Relaxed structures: HfW2S8

In HfW2S8, every Hf atom was replaced by Ti or Sn. Each began in the structure of HfW2S8, and the atoms and the lattice relaxed within its symmetry.

HfW2S8 (P-3m1), unstable to distortion according to a learned potential, relaxed in r2SCAN+D3(BJ) (VASP):
{"group": "P-3m1", "cell": {"a": 7.179, "c": 6.227}, "sites": [["Hf", "1a", 0, 0, 0], ["S", "2d", "1/3", "2/3", 0.6703], ["S", "6i", 0.1617, 0.3235, 0.2382], ["W", "2d", "1/3", "2/3", 0.3304]]}

TiW2S8 (P-3m1), unstable to distortion according to a learned potential, relaxed in rev-vdW-DF2 (VASP):
{"group": "P-3m1", "cell": {"a": 7.095, "c": 5.979}, "sites": [["S", "2d", "1/3", "2/3", 0.6853], ["S", "6i", 0.158, 0.3161, 0.2377], ["Ti", "1a", 0, 0, 0], ["W", "2d", "1/3", "2/3", 0.3274]]}

TiW2S8 (P-3m1), held on the lattice of HfW2S8, relaxed in r2SCAN+D3(BJ) (VASP):
{"group": "P-3m1", "cell": {"a": 7.179, "c": 6.227}, "sites": [["S", "2d", "1/3", "2/3", 0.6514], ["S", "6i", 0.1603, 0.3205, 0.2236], ["Ti", "1a", 0, 0, 0], ["W", "2d", "1/3", "2/3", 0.3104]]}

TiW2S8 (P-3m1), held on the lattice of HfW2S8, relaxed in rev-vdW-DF2 (VASP):
{"group": "P-3m1", "cell": {"a": 7.211, "c": 6.118}, "sites": [["S", "2d", "1/3", "2/3", 0.6644], ["S", "6i", 0.1597, 0.3195, 0.2282], ["Ti", "1a", 0, 0, 0], ["W", "2d", "1/3", "2/3", 0.3147]]}
